Relaxed structures: LaPtAs

In LaPtAs, one As atom in 12 was replaced by Al or P. All runs used one cell of 36 atoms, in which the atoms and the lattice relaxed.

LaPtAs (P63/mmc), relaxed in HSE06:
{"group": "P6_3/mmc", "cell": {"a": 4.369, "c": 16.191}, "sites": [["As", "4f", "1/3", "2/3", 0.6212], ["La", "2a", 0, 0, 0], ["La", "2b", 0, 0, 0.25], ["Pt", "4f", "1/3", "2/3", 0.1289]]}

LaPtAs (P63/mmc), relaxed in HSEsol:
{"group": "P6_3/mmc", "cell": {"a": 4.335, "c": 16.023}, "sites": [["As", "4f", "1/3", "2/3", 0.121], ["La", "2a", 0, 0, 0], ["La", "2b", 0, 0, 0.25], ["Pt", "4f", "1/3", "2/3", 0.629]]}

Al substituting for As in LaPtAs (P63/mmc), 1 in 12, relaxed in r2SCAN:
{"group": "P31m", "cell": {"a": 7.601, "c": 16.253}, "sites": [["Al", "1a", 0, 0, 0.3747], ["As", "1a", 0, 0, 0.1309], ["As", "2b", "1/3", "2/3", 0.1199], ["As", "2b", "1/3", "2/3", 0.3762], ["As", "3c", 0, 0.3329, 0.6225], ["As", "3c", 0, 0.3336, 0.8788], ["La", "3c", 0, 0.6578, 0.2508], ["La", "3c", 0, 0.6615, 0.4996], ["La", "3c", 0, 0.6678, 0.0003], ["La", "3c", 0, 0.6679, 0.7494], ["Pt", "1a", 0, 0, 0.6229], ["Pt", "1a", 0, 0, 0.8714], ["Pt", "2b", "1/3", "2/3", 0.6289], ["Pt", "2b", "1/3", "2/3", 0.8712], ["Pt", "3c", 0, 0.3201, 0.3738], ["Pt", "3c", 0, 0.3327, 0.1274]]}

Al substituting for As in LaPtAs (P63/mmc), 1 in 12, relaxed in PBEsol:
{"group": "P31m", "cell": {"a": 7.546, "c": 15.948}, "sites": [["Al", "1a", 0, 0, 0.3721], ["As", "1a", 0, 0, 0.136], ["As", "2b", "1/3", "2/3", 0.1197], ["As", "2b", "1/3", "2/3", 0.3766], ["As", "3c", 0, 0.3331, 0.6209], ["As", "3c", 0, 0.3338, 0.8794], ["La", "3c", 0, 0.6552, 0.2508], ["La", "3c", 0, 0.6623, 0.4996], ["La", "3c", 0, 0.668, 0.7493], ["La", "3c", 0, 0.6683, 0.0003], ["Pt", "1a", 0, 0, 0.6244], ["Pt", "1a", 0, 0, 0.8708], ["Pt", "2b", "1/3", "2/3", 0.6304], ["Pt", "2b", "1/3", "2/3", 0.8704], ["Pt", "3c", 0, 0.323, 0.3742], ["Pt", "3c", 0, 0.3319, 0.1264]]}

Al substituting for As in LaPtAs (P63/mmc), 1 in 12, relaxed in HSE06:
{"group": "P31m", "cell": {"a": 7.591, "c": 16.118}, "sites": [["Al", "1a", 0, 0, 0.6282], ["As", "1a", 0, 0, 0.8643], ["As", "2b", "1/3", "2/3", 0.6233], ["As", "2b", "1/3", "2/3", 0.8805], ["As", "3c", 0, 0.6666, 0.1209], ["As", "3c", 0, 0.6671, 0.378], ["La", "3c", 0, 0.3324, 0.2503], ["La", "3c", 0, 0.333, 0.9999], ["La", "3c", 0, 0.3381, 0.5004], ["La", "3c", 0, 0.3442, 0.7494], ["Pt", "1a", 0, 0, 0.1286], ["Pt", "1a", 0, 0, 0.3775], ["Pt", "2b", "1/3", "2/3", 0.1291], ["Pt", "2b", "1/3", "2/3", 0.3713], ["Pt", "3c", 0, 0.6682, 0.8727], ["Pt", "3c", 0, 0.6781, 0.6261]]}

Al substituting for As in LaPtAs (P63/mmc), 1 in 12, relaxed in HSEsol:
{"group": "P31m", "cell": {"a": 7.534, "c": 15.949}, "sites": [["Al", "1a", 0, 0, 0.3704], ["As", "1a", 0, 0, 0.1376], ["As", "2b", "1/3", "2/3", 0.1193], ["As", "2b", "1/3", "2/3", 0.3769], ["As", "3c", 0, 0.3329, 0.6213], ["As", "3c", 0, 0.3335, 0.8791], ["La", "3c", 0, 0.6546, 0.2505], ["La", "3c", 0, 0.6623, 0.4996], ["La", "3c", 0, 0.6673, 0.0001], ["La", "3c", 0, 0.6675, 0.7497], ["Pt", "1a", 0, 0, 0.6236], ["Pt", "1a", 0, 0, 0.8713], ["Pt", "2b", "1/3", "2/3", 0.6294], ["Pt", "2b", "1/3", "2/3", 0.8708], ["Pt", "3c", 0, 0.323, 0.374], ["Pt", "3c", 0, 0.3315, 0.127]]}

P substituting for As in LaPtAs (P63/mmc), 1 in 12, relaxed in r2SCAN:
{"group": "P31m", "cell": {"a": 7.56, "c": 16.317}, "sites": [["As", "1a", 0, 0, 0.1215], ["As", "2b", "1/3", "2/3", 0.1217], ["As", "2b", "1/3", "2/3", 0.3778], ["As", "3c", 0, 0.3333, 0.8786], ["As", "3c", 0, 0.3337, 0.6209], ["La", "3c", 0, 0.6664, 0.7497], ["La", "3c", 0, 0.6666, 0.0002], ["La", "3c", 0, 0.668, 0.2507], ["La", "3c", 0, 0.6689, 0.4991], ["P", "1a", 0, 0, 0.3788], ["Pt", "1a", 0, 0, 0.6289], ["Pt", "1a", 0, 0, 0.871], ["Pt", "2b", "1/3", "2/3", 0.6285], ["Pt", "2b", "1/3", "2/3", 0.8712], ["Pt", "3c", 0, 0.3191, 0.3719], ["Pt", "3c", 0, 0.3336, 0.1294]]}

P substituting for As in LaPtAs (P63/mmc), 1 in 12, relaxed in PBEsol:
{"group": "P31m", "cell": {"a": 7.502, "c": 16.04}, "sites": [["As", "1a", 0, 0, 0.1208], ["As", "2b", "1/3", "2/3", 0.1211], ["As", "2b", "1/3", "2/3", 0.3781], ["As", "3c", 0, 0.3332, 0.8794], ["As", "3c", 0, 0.3336, 0.6202], ["La", "3c", 0, 0.6662, 0.7497], ["La", "3c", 0, 0.6666, 0.0002], ["La", "3c", 0, 0.6681, 0.2508], ["La", "3c", 0, 0.669, 0.4991], ["P", "1a", 0, 0, 0.3789], ["Pt", "1a", 0, 0, 0.6298], ["Pt", "1a", 0, 0, 0.8701], ["Pt", "2b", "1/3", "2/3", 0.6291], ["Pt", "2b", "1/3", "2/3", 0.8705], ["Pt", "3c", 0, 0.3202, 0.3717], ["Pt", "3c", 0, 0.3335, 0.1299]]}

P substituting for As in LaPtAs (P63/mmc), 1 in 12, relaxed in HSE06:
{"group": "P31m", "cell": {"a": 7.548, "c": 16.198}, "sites": [["As", "1a", 0, 0, 0.8786], ["As", "2b", "1/3", "2/3", 0.6221], ["As", "2b", "1/3", "2/3", 0.8784], ["As", "3c", 0, 0.6663, 0.3792], ["As", "3c", 0, 0.6668, 0.1213], ["La", "3c", 0, 0.3308, 0.5008], ["La", "3c", 0, 0.3318, 0.7492], ["La", "3c", 0, 0.3333, 0.9998], ["La", "3c", 0, 0.3338, 0.2503], ["P", "1a", 0, 0, 0.6217], ["Pt", "1a", 0, 0, 0.129], ["Pt", "1a", 0, 0, 0.3711], ["Pt", "2b", "1/3", "2/3", 0.1287], ["Pt", "2b", "1/3", "2/3", 0.3717], ["Pt", "3c", 0, 0.6664, 0.8707], ["Pt", "3c", 0, 0.6795, 0.628]]}

P substituting for As in LaPtAs (P63/mmc), 1 in 12, relaxed in HSEsol:
{"group": "P31m", "cell": {"a": 7.491, "c": 16.035}, "sites": [["As", "1a", 0, 0, 0.8788], ["As", "2b", "1/3", "2/3", 0.622], ["As", "2b", "1/3", "2/3", 0.8785], ["As", "3c", 0, 0.6663, 0.3793], ["As", "3c", 0, 0.6668, 0.1212], ["La", "3c", 0, 0.331, 0.5008], ["La", "3c", 0, 0.3319, 0.7493], ["La", "3c", 0, 0.3334, 0.9998], ["La", "3c", 0, 0.3337, 0.2503], ["P", "1a", 0, 0, 0.6212], ["Pt", "1a", 0, 0, 0.129], ["Pt", "1a", 0, 0, 0.371], ["Pt", "2b", "1/3", "2/3", 0.1288], ["Pt", "2b", "1/3", "2/3", 0.3716], ["Pt", "3c", 0, 0.6664, 0.8706], ["Pt", "3c", 0, 0.679, 0.6281]]}
